Orthorhombic TaV2CN2 from first principles

TaV2CN2 was derived from TaW2CN2 (Amm2; itself made from WN by substitution) by replacing W by V.

How was it computed?
Structure relaxed by PBE in the program VASP. Relaxed separately: the machine-learned potential MACE-MPA-0.

Computing times, on virtual CPUs of a shared server
Method | k-points | One run
PBE (VASP) | 14×9×9 | 2 min on 1 CPU
r2SCAN (VASP) | 14×9×9 | 2.9 min on 2 CPUs
MACE-MPA-0 | n/a | under 1 s on 1 CPU
One run is the wall time to compute the 6-atom cell from scratch, at fixed geometry with those k-points, plus any analysis of its bands, orbitals and charges, which differs between methods.

The density of states is a broadened average over interpolated bands, and can be 20% or more from the value at the Fermi level itself. The formation energy's elemental references include diamond-cubic C.

Where are the atoms?
{"space_group": "Amm2 (No. 38)", "abc_angstrom": [2.739, 8.575, 4.933], "angles": [90, 90, 90], "sites": [["C", "2a", 0, 0, 0.9871], ["N", "4d", 0, 0.3281, 0.0046], ["Ta", "2b", 0.5, 0, 0.336], ["V", "4e", 0.5, 0.3333, 0.3339]]}

What does the calculation predict?
Formation energy (eV/atom): PBE gives −0.810, MACE-MPA-0 gives −0.714
Volume per atom (Å³): PBE gives 9.66, MACE-MPA-0 gives 9.68
Bulk modulus (GPa): MACE-MPA-0 gives 329
Density of states at E_F (states/eV per atom): PBE gives 0.61

It has no band gap in PBE, and the states at the Fermi level are mainly V d.

What is known of its stability?
At 0 K, MACE-MPA-0 finds no imaginary vibration at the zone centre.